Computed properties of Ni2InSi2 (P-3m1)

This crystal was modelled from Ni2InGa2 (P-3m1) by replacing Ga by Si.

How was it computed?
r2SCAN: meta-GGA DFT (our DFT code), gave the structure
PBEsol: plane-wave DFT (our DFT code), relaxed for itself

Computing times, on virtual CPUs of a shared AMD EPYC server
Method | k-points | One run
r2SCAN (our DFT code) | 10×10×8 | 32 s on 1 CPU
PBEsol (our DFT code) | 10×10×8 | 30 s on 1 CPU
HLE17 (VASP) | 10×10×8 | not given
r2SCAN+rVV10 (our DFT code) | 10×10×8 | 20 s on 1 CPU
HSE06 (our DFT code) | 8×8×7 | 30 s on 4 CPUs
HSE12s (our DFT code) | 8×8×7 | 32 s on 4 CPUs
One run is the wall time to compute the 5-atom cell from scratch, at fixed geometry with those k-points, plus any analysis of its bands, orbitals and charges, which differs between methods.

A machine-learned potential finds that this structure, once disturbed, distorts and gains at least 90 meV per atom. The properties listed below are for a state with no moment on Ni. The plasma energy is the unscreened one, from the bands' slopes on the Fermi surface, which was sampled on a fine grid of its own, and not on the k-mesh. It is not the plasmon's energy, which is shifted by transitions between bands. Among metals that have been measured, Drude fits to optical data mostly come within 10% of such values for simple and noble metals. They are up to about 40% lower for transition metals and their compounds, and lower still for strongly correlated ones. The mean over directions is a root mean square. The product ρλ of resistivity and mean free path follows from the Fermi surface alone, which was sampled on a fine grid of its own, and not on the k-mesh. It assumes one mean free path λ for all electrons, and gives neither ρ nor λ by itself. The smaller it is, the less resistivity a thin film's or wire's surfaces add. As a guide to real films it is rough: among metals that have been measured, fits to resistivity against thickness match it for some, and are larger for most, at times tenfold. The mean over directions is a harmonic one.

Where are the atoms?
The crystal is trigonal (P-3m1). Its primitive cell in POSCAR format:
Ni2InSi2
1.0
4.2688 0 0
-2.1344 3.6969 0
0 0 4.5489
Ni Si In
2 2 1
Direct
0.3333 0.6667 0.1546
0.6667 0.3333 0.8454
0.3333 0.6667 0.6434
0.6667 0.3333 0.3566
0 0 0

What does the calculation predict?
Method | Formation energy (eV/atom) | Volume per atom (Å³) | Drude plasma energy (mean over directions), in eV | Resistivity times mean free path, ρλ (mean over directions), in 10⁻¹⁶ Ω m²
r2SCAN | −0.111 | 14.36 | 4.74 | 13.0
PBEsol | −0.196 | 14.30 | 4.69 | 12.7

It has no band gap in r2SCAN. It has none in HSE06 or HSE12s either.

What is known of its stability?
At 0 K, PBEsol finds it unstable, with imaginary vibration at the zone centre (down to 65i cm⁻¹).